Relaxed structures: Pb7STe6

In Pb7STe6, every Pb atom was replaced by Zn, Ge or Eu. Each began in the structure of Pb7STe6, and the atoms and the lattice relaxed within its symmetry.

Pb7STe6 (R-3m), relaxed in PBEsol (VASP):
{"group": "R-3m", "cell": {"a": 4.499, "c": 77.086}, "sites": [["Pb", "3a", 0, 0, 0], ["Pb", "6c", 0, 0, 0.147], ["Pb", "6c", 0, 0, 0.2844], ["Pb", "6c", 0, 0, 0.4313], ["S", "3b", 0, 0, 0.5], ["Te", "6c", 0, 0, 0.0734], ["Te", "6c", 0, 0, 0.211], ["Te", "6c", 0, 0, 0.3578]]}

Zn7STe6 (R-3m), unstable to distortion according to a learned potential, relaxed in PBEsol (VASP):
{"group": "R-3m", "cell": {"a": 3.916, "c": 68.572}, "sites": [["S", "3b", 0, 0, 0.5], ["Te", "6c", 0, 0, 0.0733], ["Te", "6c", 0, 0, 0.2113], ["Te", "6c", 0, 0, 0.3578], ["Zn", "3a", 0, 0, 0], ["Zn", "6c", 0, 0, 0.1474], ["Zn", "6c", 0, 0, 0.2843], ["Zn", "6c", 0, 0, 0.4316]]}

Ge7STe6 (R-3m), unstable to distortion according to a learned potential, relaxed in PBEsol (VASP):
{"group": "R-3m", "cell": {"a": 4.123, "c": 70.373}, "sites": [["Ge", "3a", 0, 0, 0], ["Ge", "6c", 0, 0, 0.1474], ["Ge", "6c", 0, 0, 0.2843], ["Ge", "6c", 0, 0, 0.4315], ["S", "3b", 0, 0, 0.5], ["Te", "6c", 0, 0, 0.0735], ["Te", "6c", 0, 0, 0.2106], ["Te", "6c", 0, 0, 0.3578]]}
